Relaxed structures: Ga4Sb3P

In Ga4Sb3P, every Ga atom was replaced by B, Al or In. Each began in the structure of Ga4Sb3P, and the atoms and the lattice relaxed within its symmetry.

In4Sb3P (P-43m), held on the lattice of Ga4Sb3P, relaxed in PBEsol (VASP):
{"group": "P-43m", "cell": {"a": 5.945}, "sites": [["In", "4e", 0.2643, 0.2643, 0.2643], ["P", "1b", 0.5, 0.5, 0.5], ["Sb", "3d", 0, 0, 0.5]]}
